Relaxed structures: La6GaAs

In La6GaAs, a fraction x of the Ga atoms was replaced by Al. Every composition used one cell of 16 atoms with 2 of these sites, and the atoms and the lattice relaxed.

La6AlAs (P4/mmm), relaxed in PBE (VASP):
{"group": "P4/mmm", "cell": {"a": 4.922, "c": 9.863}, "sites": [["Al", "1a", 0, 0, 0], ["As", "1b", 0, 0, 0.5], ["La", "1c", 0.5, 0.5, 0], ["La", "1d", 0.5, 0.5, 0.5], ["La", "4i", 0, 0.5, 0.2555]]}
